Relaxed structures: Au2BrI

Biaxial strain was applied to Au2BrI in the (010) plane. Positive strain is tensile. Indices refer to the conventional cell of the ordered crystal (Amm2). The atoms and the rest of the lattice relaxed, so that the only stress is the imposed one.

Au2BrI (Amm2), -2% biaxial strain in the (010) plane, relaxed in PBE+D3(BJ):
{"group": "Amm2", "cell": {"a": 3.728, "b": 7.033, "c": 8.252}, "sites": [["Au", "2a", 0, 0, 0.3936], ["Au", "2b", 0.5, 0, 0.6149], ["Br", "2a", 0, 0, 0.8273], ["I", "2b", 0.5, 0, 0.1642]]}

Au2BrI (Amm2), -1% biaxial strain in the (010) plane, relaxed in PBE+D3(BJ):
{"group": "Amm2", "cell": {"a": 3.766, "b": 7.008, "c": 8.336}, "sites": [["Au", "2a", 0, 0, 0.3948], ["Au", "2b", 0.5, 0, 0.6136], ["Br", "2a", 0, 0, 0.8236], ["I", "2b", 0.5, 0, 0.168]]}

Au2BrI (Amm2), +1% biaxial strain in the (010) plane, relaxed in PBE+D3(BJ):
{"group": "Amm2", "cell": {"a": 3.842, "b": 6.965, "c": 8.504}, "sites": [["Au", "2a", 0, 0, 0.3973], ["Au", "2b", 0.5, 0, 0.6109], ["Br", "2a", 0, 0, 0.8153], ["I", "2b", 0.5, 0, 0.1765]]}

Au2BrI (Amm2), +2% biaxial strain in the (010) plane, relaxed in PBE+D3(BJ):
{"group": "Amm2", "cell": {"a": 3.88, "b": 6.95, "c": 8.589}, "sites": [["Au", "2a", 0, 0, 0.3986], ["Au", "2b", 0.5, 0, 0.6094], ["Br", "2a", 0, 0, 0.8107], ["I", "2b", 0.5, 0, 0.1812]]}

Au2BrI (Amm2), +2% biaxial strain in the (010) plane, other dimensions held, relaxed in PBE+D3(BJ):
{"group": "Amm2", "cell": {"a": 3.88, "b": 6.985, "c": 8.589}, "sites": [["Au", "2a", 0, 0, 0.3987], ["Au", "2b", 0.5, 0, 0.6094], ["Br", "2a", 0, 0, 0.8105], ["I", "2b", 0.5, 0, 0.1814]]}
